Crystal record: In2Ga3AlP6 (P3m1)

This crystal was built from In2Ga3AlN6 (P3m1; itself made from InN by substitution) by replacing N by P.

How was it computed?
We optimised the atoms and lattice with plane-wave PBEsol in VASP, keeping the symmetry. We then ran the hybrid PBE0@PBE (GPAW) on the result. For comparison we relaxed it with the machine-learned potential PET-MAD-S 1.6.

Computing times, on virtual CPUs of a shared server
Method | k-points | One run
PBEsol (VASP) | 7×7×1 | not given
PBE0@PBE (GPAW) | 4×4×1 | 82 s on 4 CPUs
PET-MAD-S 1.6 | n/a | under 1 s on 1 CPU
One run is the wall time to compute the 12-atom cell from scratch, at fixed geometry with those k-points, plus any analysis of its bands, orbitals and charges, which differs between methods.

The formation energy's elemental references include orthorhombic P.

Where are the atoms?
The crystal is trigonal (P3m1). Its primitive cell in extended XYZ format, in Å:
12
Lattice="1.9686 -3.4097 0 -3.9371 0 0 0 0 -19.5341" pbc="T T T"
P 0 -2.273 -13.761
P -1.969 -1.137 -17.291
P 0 -2.273 -7.118
P -1.969 -1.137 -10.654
P 0 -2.273 -0.864
P -1.969 -1.137 -3.993
Al -1.969 -1.137 -13.014
Ga -1.969 -1.137 -0.109
Ga 0 -2.273 -3.233
Ga -1.969 -1.137 -6.361
In 0 -2.273 -16.302
In 0 -2.273 -9.658

What is known of its stability?
At 0 K, PET-MAD-S 1.6 finds no imaginary vibration in a supercell of 48 atoms.

What does the calculation predict?
Property | Method and value
Band gap (eV) | PBEsol gives 0.77, PBE0@PBE gives 2.30
Formation energy (eV/atom) | PBEsol gives −0.328, PET-MAD-S 1.6 gives −0.469
Volume per atom (Å³) | PBEsol gives 21.85, PET-MAD-S 1.6 gives 22.07
Bulk modulus (GPa) | PET-MAD-S 1.6 gives 74
Harmonic-mean electron mass (m_e) | PBEsol gives 0.174

In PBEsol the gap is direct; the valence edge is mainly P p; the conduction edge is mainly Ga s and P s. mBJ in the program VASP has no result, as it failed a test of convergence.